Relaxed structures: Sn2GeSiO8

In Sn2GeSiO8, every O atom was replaced by S, Se or Te. Each began in the structure of Sn2GeSiO8, and the atoms and the lattice relaxed within its symmetry.

Sn2GeSiS8 (Pmmm), unstable to distortion according to a learned potential, relaxed in r2SCAN (VASP):
{"group": "Pmmm", "cell": {"a": 3.558, "b": 8.474, "c": 8.5}, "sites": [["Ge", "1g", 0, 0.5, 0.5], ["S", "2m", 0, 0.326, 0], ["S", "2n", 0, 0.2009, 0.5], ["S", "2s", 0.5, 0, 0.1949], ["S", "2t", 0.5, 0.5, 0.3109], ["Si", "1f", 0.5, 0.5, 0], ["Sn", "1a", 0, 0, 0], ["Sn", "1d", 0.5, 0, 0.5]]}

Sn2GeSiS8 (Pmmm), unstable to distortion according to a learned potential, relaxed in PBE (VASP):
{"group": "Pmmm", "cell": {"a": 3.582, "b": 8.599, "c": 8.607}, "sites": [["Ge", "1g", 0, 0.5, 0.5], ["S", "2m", 0, 0.3275, 0], ["S", "2n", 0, 0.2004, 0.5], ["S", "2s", 0.5, 0, 0.1947], ["S", "2t", 0.5, 0.5, 0.3109], ["Si", "1f", 0.5, 0.5, 0], ["Sn", "1a", 0, 0, 0], ["Sn", "1d", 0.5, 0, 0.5]]}

Sn2GeSiSe8 (Pmmm), unstable to distortion according to a learned potential, relaxed in r2SCAN (VASP):
{"group": "Pmmm", "cell": {"a": 3.817, "b": 8.919, "c": 8.937}, "sites": [["Ge", "1g", 0, 0.5, 0.5], ["Se", "2o", 0.5, 0.196, 0], ["Se", "2p", 0.5, 0.3052, 0.5], ["Se", "2q", 0, 0, 0.3226], ["Se", "2r", 0, 0.5, 0.2021], ["Si", "1d", 0.5, 0, 0.5], ["Sn", "1a", 0, 0, 0], ["Sn", "1f", 0.5, 0.5, 0]]}

Sn2GeSiSe8 (Pmmm), unstable to distortion according to a learned potential, relaxed in PBE (VASP):
{"group": "Pmmm", "cell": {"a": 3.88, "b": 8.961, "c": 9.026}, "sites": [["Ge", "1g", 0, 0.5, 0.5], ["Se", "2o", 0.5, 0.1964, 0], ["Se", "2p", 0.5, 0.2982, 0.5], ["Se", "2q", 0, 0, 0.3234], ["Se", "2r", 0, 0.5, 0.2031], ["Si", "1d", 0.5, 0, 0.5], ["Sn", "1a", 0, 0, 0], ["Sn", "1f", 0.5, 0.5, 0]]}

Sn2GeSiTe8 (Pmmm), unstable to distortion according to a learned potential, relaxed in r2SCAN (VASP):
{"group": "Pmmm", "cell": {"a": 4.235, "b": 9.608, "c": 9.643}, "sites": [["Ge", "1g", 0, 0.5, 0.5], ["Si", "1d", 0.5, 0, 0.5], ["Sn", "1a", 0, 0, 0], ["Sn", "1f", 0.5, 0.5, 0], ["Te", "2o", 0.5, 0.199, 0], ["Te", "2p", 0.5, 0.2914, 0.5], ["Te", "2q", 0, 0, 0.3183], ["Te", "2r", 0, 0.5, 0.2074]]}

Sn2GeSiTe8 (Pmmm), unstable to distortion according to a learned potential, relaxed in PBE (VASP):
{"group": "Pmmm", "cell": {"a": 4.283, "b": 9.671, "c": 9.697}, "sites": [["Ge", "1g", 0, 0.5, 0.5], ["Si", "1d", 0.5, 0, 0.5], ["Sn", "1a", 0, 0, 0], ["Sn", "1f", 0.5, 0.5, 0], ["Te", "2o", 0.5, 0.1998, 0], ["Te", "2p", 0.5, 0.2896, 0.5], ["Te", "2q", 0, 0, 0.3203], ["Te", "2r", 0, 0.5, 0.2087]]}
